Relaxed structures: NbMoCr4

One point defect at a time was put into NbMoCr4: Cr vacancy; Mo-on-Cr antisite. The perfect cell has 24 atoms. Its lattice was held, and the atoms relaxed.

NbMoCr4 (F-43m), relaxed in r2SCAN+rVV10:
{"group": "F-43m", "cell": {"a": 6.826}, "sites": [["Cr", "16e", 0.1248, 0.1248, 0.3752], ["Mo", "4d", 0.25, 0.25, 0.75], ["Nb", "4a", 0, 0, 0]]}

A neutral Cr vacancy in NbMoCr4 (F-43m), 24-atom cell, relaxed in r2SCAN:
{"group": "R3m", "cell": {"a": 9.675, "c": 11.849}, "sites": [["Cr", "9b", 0.0811, 0.1623, 0.7847], ["Cr", "9b", 0.1615, 0.0808, 0.4661], ["Cr", "9b", 0.1671, 0.3342, 0.9583], ["Cr", "18c", 0.0835, 0.4168, 0.7918], ["Mo", "3a", 0, 0, 0.2531], ["Mo", "9b", 0.1677, 0.3355, 0.5818], ["Nb", "3a", 0, 0, 0.9971], ["Nb", "9b", 0.1668, 0.3337, 0.3338]]}

A neutral Cr vacancy in NbMoCr4 (F-43m), 24-atom cell, relaxed in PBEsol:
{"group": "R3m", "cell": {"a": 9.618, "c": 11.779}, "sites": [["Cr", "9b", 0.0811, 0.1623, 0.7841], ["Cr", "9b", 0.1617, 0.0808, 0.4668], ["Cr", "9b", 0.167, 0.3341, 0.9584], ["Cr", "18c", 0.0831, 0.4165, 0.7917], ["Mo", "3a", 0, 0, 0.2526], ["Mo", "9b", 0.1684, 0.3367, 0.5817], ["Nb", "3a", 0, 0, 0.9976], ["Nb", "9b", 0.0012, 0.5006, 0.0006]]}

A neutral Cr vacancy in NbMoCr4 (F-43m), 24-atom cell, relaxed in r2SCAN+rVV10:
{"group": "R3m", "cell": {"a": 9.653, "c": 11.822}, "sites": [["Cr", "9b", 0.0812, 0.1623, 0.7843], ["Cr", "9b", 0.1615, 0.0808, 0.4665], ["Cr", "9b", 0.1671, 0.3342, 0.9583], ["Cr", "18c", 0.0835, 0.4168, 0.7918], ["Mo", "3a", 0, 0, 0.2531], ["Mo", "9b", 0.1678, 0.3356, 0.5818], ["Nb", "3a", 0, 0, 0.9969], ["Nb", "9b", 0.1667, 0.3334, 0.3338]]}

A neutral Mo-on-Cr antisite in NbMoCr4 (F-43m), 24-atom cell, relaxed in r2SCAN:
{"group": "R3m", "cell": {"a": 9.675, "c": 11.849}, "sites": [["Cr", "9b", 0.0002, 0.5001, 0.6245], ["Cr", "9b", 0.0853, 0.1707, 0.7971], ["Cr", "9b", 0.1699, 0.085, 0.4535], ["Cr", "18c", 0.0001, 0.2507, 0.1249], ["Mo", "3a", 0, 0, 0.247], ["Mo", "3a", 0, 0, 0.6254], ["Mo", "9b", 0.1684, 0.3367, 0.5836], ["Nb", "3a", 0, 0, 0.0037], ["Nb", "9b", 0.0028, 0.5014, 0.9996]]}

A neutral Mo-on-Cr antisite in NbMoCr4 (F-43m), 24-atom cell, relaxed in PBEsol:
{"group": "R3m", "cell": {"a": 9.618, "c": 11.779}, "sites": [["Cr", "9b", 0.0001, 0.5001, 0.6248], ["Cr", "9b", 0.085, 0.17, 0.7969], ["Cr", "9b", 0.1702, 0.0851, 0.4534], ["Cr", "18c", 0.083, 0.4162, 0.7916], ["Mo", "3a", 0, 0, 0.247], ["Mo", "3a", 0, 0, 0.6249], ["Mo", "9b", 0.1684, 0.3367, 0.5835], ["Nb", "3a", 0, 0, 0.0033], ["Nb", "9b", 0.0028, 0.5014, 0.9998]]}

A neutral Mo-on-Cr antisite in NbMoCr4 (F-43m), 24-atom cell, relaxed in r2SCAN+rVV10:
{"group": "R3m", "cell": {"a": 9.653, "c": 11.822}, "sites": [["Cr", "9b", 0.0002, 0.5001, 0.6245], ["Cr", "9b", 0.0853, 0.1707, 0.7971], ["Cr", "9b", 0.1698, 0.0849, 0.4535], ["Cr", "18c", 0.0002, 0.2507, 0.1248], ["Mo", "3a", 0, 0, 0.247], ["Mo", "3a", 0, 0, 0.6255], ["Mo", "9b", 0.1684, 0.3367, 0.5836], ["Nb", "3a", 0, 0, 0.0037], ["Nb", "9b", 0.0027, 0.5013, 0.9996]]}
